Relaxed structures: KCaBr3

One point defect at a time was put into KCaBr3: Ca vacancy; Br-on-Ca antisite; Br vacancy. The perfect cell has 30 atoms. Its lattice was held, and the atoms relaxed.

KCaBr3 (R-3), relaxed in r2SCAN (VASP):
{"group": "R-3", "cell": {"a": 7.625, "c": 21.602}, "sites": [["Br", "18f", 0.0124, 0.6264, 0.9227], ["Ca", "6c", 0, 0, 0.3396], ["K", "6c", 0, 0, 0.1431]]}

A neutral Ca vacancy in KCaBr3 (R-3), 30-atom cell, spin-polarized, relaxed in r2SCAN (VASP):
29
Lattice="-7.6255 0 0 3.8127 -6.6039 0 0 0 21.6023" pbc="T T T"
Ca -3.813 -2.201 0.121
Br -0.937 -6.521 1.652
Br 2.302 -4.155 1.652
Br -1.366 -2.533 1.652
K 0 0 3.117
K 0 -4.403 4.07
Br -2.866 -4.486 5.55
Br -6.265 -1.879 5.55
Br -2.308 -0.239 5.55
Ca -3.813 -2.201 7.082
Ca 0 0 7.35
Br -4.627 -4.318 8.917
Br -1.572 -1.848 8.917
Br -5.239 -0.438 8.917
K 0 -4.403 10.026
K -3.813 -2.201 11.481
Br 1.529 -5.971 12.572
Br -2.123 -4.943 12.572
Br 0.594 -2.294 12.572
Ca 0 -4.403 14.476
Br -1.521 -6.066 16.273
Br 2.201 -4.888 16.273
Br -0.68 -2.254 16.273
K -3.813 -2.201 17.399
K 0 0 18.588
Br -2.419 -4.017 19.906
Br -6.082 -2.501 19.906
Br -2.938 -0.087 19.906
Ca 0 -4.403 21.447

A neutral Ca vacancy in KCaBr3 (R-3), 30-atom cell, spin-polarized, relaxed in PBEsol (VASP):
29
Lattice="-7.5596 0 0 3.7798 -6.5468 0 0 0 21.3927" pbc="T T T"
Ca -3.78 -2.182 0.115
Br -0.904 -6.461 1.641
Br 2.267 -4.099 1.641
Br -1.364 -2.534 1.641
K 0 0 3.059
K 0 -4.365 4.058
Br -2.868 -4.45 5.49
Br -6.199 -1.839 5.49
Br -2.272 -0.259 5.49
Ca -3.78 -2.182 7.019
Ca 0 0 7.281
Br -4.555 -4.279 8.845
Br -1.576 -1.805 8.845
Br -5.208 -0.463 8.845
K 0 -4.365 9.89
K -3.78 -2.182 11.397
Br 1.55 -5.859 12.431
Br -2.069 -4.96 12.431
Br 0.519 -2.275 12.431
Ca 0 -4.365 14.333
Br -1.546 -5.946 16.14
Br 2.143 -4.913 16.14
Br -0.596 -2.235 16.14
K -3.78 -2.182 17.18
K 0 0 18.471
Br -2.379 -3.944 19.694
Br -6.006 -2.514 19.694
Br -2.954 -0.089 19.694
Ca 0 -4.365 21.236

A neutral Br-on-Ca antisite in KCaBr3 (R-3), 30-atom cell, spin-polarized, relaxed in r2SCAN (VASP):
30
Lattice="-7.6255 0 0 3.8127 -6.6039 0 0 0 21.6023" pbc="T T T"
Ca -3.813 -2.201 0.135
Br -0.914 -6.522 1.669
Br 2.293 -4.134 1.669
Br -1.379 -2.551 1.669
K 0 0 3.063
K 0 -4.403 4.09
Br -2.895 -4.484 5.496
Br -6.249 -1.855 5.496
Br -2.295 -0.265 5.496
Ca -3.813 -2.201 7.024
Ca 0 0 7.297
Br -4.723 -4.322 8.832
Br -1.521 -1.929 8.832
Br -5.194 -0.353 8.832
K 0 -4.403 10.212
K -3.813 -2.201 11.251
Br 1.277 -6.251 12.706
Br -2.239 -4.585 12.706
Br 0.962 -2.373 12.706
Br 0 0 14.328
Ca 0 -4.403 14.542
Br -1.454 -6.236 16.231
Br 2.315 -4.745 16.231
Br -0.861 -2.227 16.231
K -3.813 -2.201 17.502
K 0 0 18.529
Br -2.434 -4.051 19.933
Br -6.104 -2.47 19.933
Br -2.9 -0.082 19.933
Ca 0 -4.403 21.462

A neutral Br-on-Ca antisite in KCaBr3 (R-3), 30-atom cell, spin-polarized, relaxed in PBEsol (VASP):
30
Lattice="-7.5596 0 0 3.7798 -6.5468 0 0 0 21.3927" pbc="T T T"
Ca -3.78 -2.182 0.128
Br -0.874 -6.464 1.662
Br 2.255 -4.072 1.662
Br -1.381 -2.558 1.662
K 0 0 2.996
K 0 -4.365 4.088
Br -2.903 -4.448 5.433
Br -6.18 -1.809 5.433
Br -2.257 -0.29 5.433
Ca -3.78 -2.182 6.963
Ca 0 0 7.225
Br -4.645 -4.282 8.763
Br -1.529 -1.881 8.763
Br -5.166 -0.383 8.763
K 0 -4.365 10.067
K -3.78 -2.182 11.199
Br 1.293 -6.151 12.571
Br -2.193 -4.591 12.571
Br 0.901 -2.352 12.571
Br 0 0 14.187
Ca 0 -4.365 14.406
Br -1.47 -6.153 16.08
Br 2.284 -4.744 16.08
Br -0.813 -2.197 16.08
K -3.78 -2.182 17.28
K 0 0 18.399
Br -2.395 -3.982 19.724
Br -6.031 -2.481 19.724
Br -2.913 -0.083 19.724
Ca 0 -4.365 21.256

A neutral Br vacancy in KCaBr3 (R-3), 30-atom cell, spin-polarized, relaxed in r2SCAN (VASP):
29
Lattice="-7.6255 0 0 3.8127 -6.6039 0 0 0 21.6023" pbc="T T T"
Ca -3.833 -2.195 0.147
Br -0.961 -6.515 1.674
Br 2.271 -4.126 1.693
Br -1.396 -2.537 1.68
K 3.766 -6.599 3.153
K -0.047 -4.393 4.137
Br -2.942 -4.481 5.611
Br -6.356 -1.833 5.612
Br -2.385 -0.257 5.608
Ca -3.918 -2.228 7.129
Ca 3.711 -6.542 7.43
Br -1.597 -1.953 8.921
Br -5.292 -0.421 8.984
K 0.235 -4.415 10.065
K -3.746 -2.211 11.402
Br 1.479 -6.21 12.646
Br -2.191 -4.741 12.625
Br 0.929 -2.289 12.657
Ca -3.744 -6.603 14.212
Ca 0.05 -4.404 14.468
Br -1.459 -6.343 16.027
Br 2.499 -4.728 16.005
Br -0.898 -2.118 16.004
K -3.78 -2.199 17.5
K -3.803 -6.603 18.469
Br -2.451 -4.06 19.942
Br -6.115 -2.467 19.927
Br -2.883 -0.078 19.948
Ca -0.013 -4.398 21.479

A neutral Br vacancy in KCaBr3 (R-3), 30-atom cell, spin-polarized, relaxed in PBEsol (VASP):
29
Lattice="-7.5596 0 0 3.7798 -6.5468 0 0 0 21.3927" pbc="T T T"
Ca -3.801 -2.177 0.144
Br -0.923 -6.456 1.669
Br 2.232 -4.064 1.691
Br -1.398 -2.544 1.677
K 3.732 -6.539 3.091
K -0.054 -4.36 4.134
Br -6.285 -1.8 5.549
Br -2.343 -0.278 5.549
Br -2.95 -4.451 5.568
Ca -3.881 -2.198 7.065
Ca 3.685 -6.513 7.357
Br -1.602 -1.921 8.847
Br -5.259 -0.447 8.908
K 0.233 -4.378 9.932
K -3.71 -2.19 11.334
Br 1.486 -6.121 12.504
Br -2.151 -4.726 12.483
Br 0.89 -2.265 12.514
Ca -3.707 -6.541 14.071
Ca 0.054 -4.362 14.317
Br -1.461 -6.255 15.878
Br 2.467 -4.711 15.854
Br -0.855 -2.093 15.853
K -3.745 -2.175 17.294
K -3.77 -6.544 18.319
Br -2.418 -3.997 19.741
Br -6.046 -2.47 19.725
Br -2.886 -0.08 19.748
Ca -0.013 -4.359 21.274
